Relaxed structures: NaV3O8

One point defect at a time was put into NaV3O8: O vacancy (site 1 of 8); O vacancy (site 6 of 8); O interstitial. The perfect cell has 48 atoms. Its lattice was held, and the atoms relaxed.

NaV3O8 (P21/m), relaxed in PBEsol:
{"group": "P2_1/m", "cell": {"a": 7.337, "b": 3.564, "c": 12.074, "beta": 107.65}, "sites": [["Na", "2e", 0.4959, 0.75, 0.3254], ["O", "2e", 0.0165, 0.75, 0.8285], ["O", "2e", 0.0568, 0.25, 0.4581], ["O", "2e", 0.1098, 0.75, 0.0713], ["O", "2e", 0.1618, 0.75, 0.3198], ["O", "2e", 0.2171, 0.25, 0.7304], ["O", "2e", 0.2597, 0.25, 0.9565], ["O", "2e", 0.3524, 0.75, 0.5445], ["O", "2e", 0.3815, 0.25, 0.1887], ["V", "2e", 0.0823, 0.25, 0.8123], ["V", "2e", 0.137, 0.75, 0.456], ["V", "2e", 0.1872, 0.25, 0.0819]]}

A neutral O vacancy (site 1 of 8) in NaV3O8 (P21/m), 48-atom cell, spin-polarized, relaxed in PBEsol:
47
Lattice="0 -7.1275 0 7.3373 0 -0.0142 3.6823 3.5638 11.4992" pbc="T T T"
O 1.943 -6.237 0.489
O 1.944 -2.673 0.508
O 6.614 -2.673 0.841
V 6.27 -4.423 0.94
V 6.27 -0.922 0.94
O 0.681 -4.507 1.917
O 0.681 -0.839 1.917
V 1.321 -6.237 2.204
O 5.265 -4.638 2.179
V 1.22 -2.673 2.185
O 5.265 -0.708 2.179
O 2.54 -2.673 3.082
O 2.641 0.891 3.101
Na 4.865 -2.673 3.651
O 7.298 -2.673 3.677
O 7.362 0.891 3.677
Na 4.92 0.891 3.836
O 4.26 -4.416 5.223
V 8.008 -2.673 5.248
O 4.26 -0.929 5.223
V 8.025 0.891 5.249
O 8.61 -4.448 5.254
O 8.61 -0.898 5.254
V 3.011 -4.449 6.248
V 3.011 -0.896 6.248
O 2.425 0.891 6.209
O 2.407 -2.673 6.274
O 6.761 -2.673 6.272
O 6.752 0.891 6.252
O 3.71 -4.508 7.811
Na 6.154 -4.47 7.754
Na 6.154 -0.876 7.754
O 3.71 -0.838 7.811
O 8.449 -4.453 8.394
O 8.449 -0.893 8.394
O 5.918 -2.673 9.298
V 9.761 -0.91 9.304
O 5.794 0.891 9.332
V 9.761 2.692 9.304
O 3.026 -2.673 9.432
O 10.214 0.891 9.594
V 4.801 -2.673 10.452
V 4.718 0.891 10.523
O 4.217 -0.919 10.703
O 4.217 2.701 10.703
O 9.023 -1.128 11.003
O 9.023 2.91 11.003

A neutral O vacancy (site 6 of 8) in NaV3O8 (P21/m), 48-atom cell, spin-polarized, relaxed in PBEsol:
47
Lattice="0 -7.1275 0 7.3373 0 -0.0142 3.6823 3.5638 11.4992" pbc="T T T"
O 1.9 -2.673 0.57
O 2.026 -6.237 0.659
O 6.468 -2.673 0.747
O 6.685 -6.237 0.839
V 6.042 -4.406 0.913
V 6.042 -0.939 0.913
V 0.836 -6.237 1.892
O 7.794 -4.385 1.922
O 7.794 -0.961 1.922
O 4.951 -4.523 2.099
O 4.951 -0.823 2.099
V 1.106 -2.673 2.213
O 2.414 -2.673 3.143
Na 4.753 -2.673 3.648
O 7.731 0.891 3.689
O 7.227 -2.673 3.803
Na 5.214 0.891 3.87
O 4.326 -4.485 5.179
O 4.326 -0.861 5.179
O 8.692 -4.445 5.317
V 8.068 -2.673 5.297
O 8.692 -0.901 5.317
V 8.152 0.891 5.353
O 2.549 -2.673 6.239
O 6.777 0.891 6.213
V 3.119 -4.442 6.263
V 3.119 -0.904 6.263
O 2.51 0.891 6.275
O 6.895 -2.673 6.403
O 3.849 -4.474 7.801
Na 6.254 -4.473 7.834
O 3.849 -0.872 7.801
Na 6.254 -0.873 7.834
O 8.573 -4.462 8.261
O 8.573 -0.884 8.261
V 9.817 -0.894 9.271
V 9.817 2.676 9.271
O 5.922 -2.673 9.399
O 5.894 0.891 9.396
O 3.064 -2.673 9.479
O 10.308 0.891 9.529
V 4.771 -2.673 10.507
V 4.756 0.891 10.532
O 4.263 -0.903 10.675
O 4.263 2.685 10.675
O 8.919 -0.986 10.882
O 8.919 2.767 10.882

A neutral O interstitial in NaV3O8 (P21/m), 48-atom cell, relaxed in PBEsol:
49
Lattice="0 -7.1275 0 7.3373 0 -0.0142 3.6823 3.5638 11.4992" pbc="T T T"
O 2.093 -6.328 0.543
O 2.093 -2.581 0.543
O 6.874 -6.203 0.877
O 6.874 -2.706 0.877
V 6.293 -0.891 0.916
V 6.291 -4.455 0.972
O 0.828 -4.455 2.013
O 0.679 -0.891 2.01
O 5.268 -0.891 2.142
V 1.294 -6.243 2.192
O 5.215 -4.455 2.171
V 1.294 -2.666 2.192
O 2.578 -2.624 3.148
O 2.578 0.842 3.148
Na 4.896 -2.692 3.741
O 7.323 -2.689 3.708
Na 4.896 0.91 3.741
O 7.323 0.907 3.708
O 4.267 -0.891 5.177
O 4.297 -4.455 5.307
O 8.624 -4.455 5.298
V 8.025 -2.668 5.265
O 8.619 -0.891 5.271
V 8.025 0.886 5.264
O 2.435 -2.671 6.25
V 3.046 -0.891 6.236
O 2.435 0.889 6.25
V 3.013 -4.455 6.291
O 6.783 -2.66 6.301
O 6.783 0.878 6.301
Na 6.11 -4.455 7.722
O 3.784 -0.891 7.77
O 3.649 -4.455 7.885
Na 6.199 -0.891 7.853
O 8.515 -0.891 8.395
O 8.439 -4.455 8.481
V 9.831 -0.891 9.3
O 5.843 -2.78 9.382
O 5.843 0.998 9.382
V 9.742 2.673 9.396
O 3.051 -2.63 9.503
O 3.051 0.848 9.503
V 4.792 -2.68 10.593
V 4.792 0.898 10.593
O 4.383 -0.891 10.69
O 4.093 2.673 10.755
O 9.063 -0.891 10.999
O 8.759 1.979 11.02
O 8.759 3.367 11.02
